Crystal record: K2ZnSnSeTe3 (Cm)

K2ZnSnSeTe3 was modelled from Ag2HgSnSeTe3 (Cm) by replacing Ag by Au, then replacing Hg by Zn, then replacing Au by K.

Structure relaxed by r2SCAN in our DFT code. Relaxed separately: the hybrid HSE06 (our DFT code) and PBEsol (our DFT code).

Computing times, on virtual CPUs of a shared AMD EPYC server
Method | k-points | One run
r2SCAN (our DFT code) | 7×7×6 | 2.9 min on 2 CPUs
PBEsol (our DFT code) | 7×7×6 | 2.5 min on 1 CPU
HSE06 (our DFT code) | 7×7×6 | 1.8 min on 12 CPUs
HISS (our DFT code) | 7×7×6 | 1.7 min on 12 CPUs
One run is the wall time to compute the 8-atom cell from scratch, at fixed geometry with those k-points, plus any analysis of its bands, orbitals and charges, which differs between methods.

An atom moved by 0.9 Å as the cell relaxed, so its bonds may not be those that it was built with. The cell's proportions changed by 49% as it relaxed. Spin-orbit coupling is left out of the properties listed below, though the crystal holds Te. The density of states is a broadened average over interpolated bands, and can be 20% or more from the value at the Fermi level itself.

Property | Method and value
Band gap (eV) | r2SCAN gives 0.20, HSE06 gives 0.68, PBEsol gives 0.00
Formation energy (eV/atom) | r2SCAN gives −0.750, HSE06 gives −0.725, PBEsol gives −0.571
Volume per atom (Å³) | r2SCAN gives 35.34, HSE06 gives 35.70, PBEsol gives 34.31
Density of states at E_F (states/eV per atom) | PBEsol gives 0.13

The hybrid HISS in our DFT code disagrees on the band gap, giving 0.99 eV. VdW-DF2 in the program VASP disagrees on the volume per atom, giving 38.63 Å³.

At 0 K, r2SCAN finds no imaginary vibration at the zone centre, though PBEsol finds almost no stiffness against one strain.

The crystal is monoclinic (Cm). Its primitive cell in POSCAR format:
K2ZnSnSeTe3
1.0
4.1691 -4.3794 0.6386
4.1691 4.3794 0.6386
-3.215 0 7.2507
Se K Sn Te Zn
1 2 1 3 1
Direct
0.221 0.221 0.2684
0.671 0.1657 0.0445
0.1657 0.671 0.0445
0.0355 0.0355 0.4838
0.7176 0.7176 0.2571
0.8173 0.3408 0.6814
0.3408 0.8173 0.6814
0.5068 0.5068 0.4664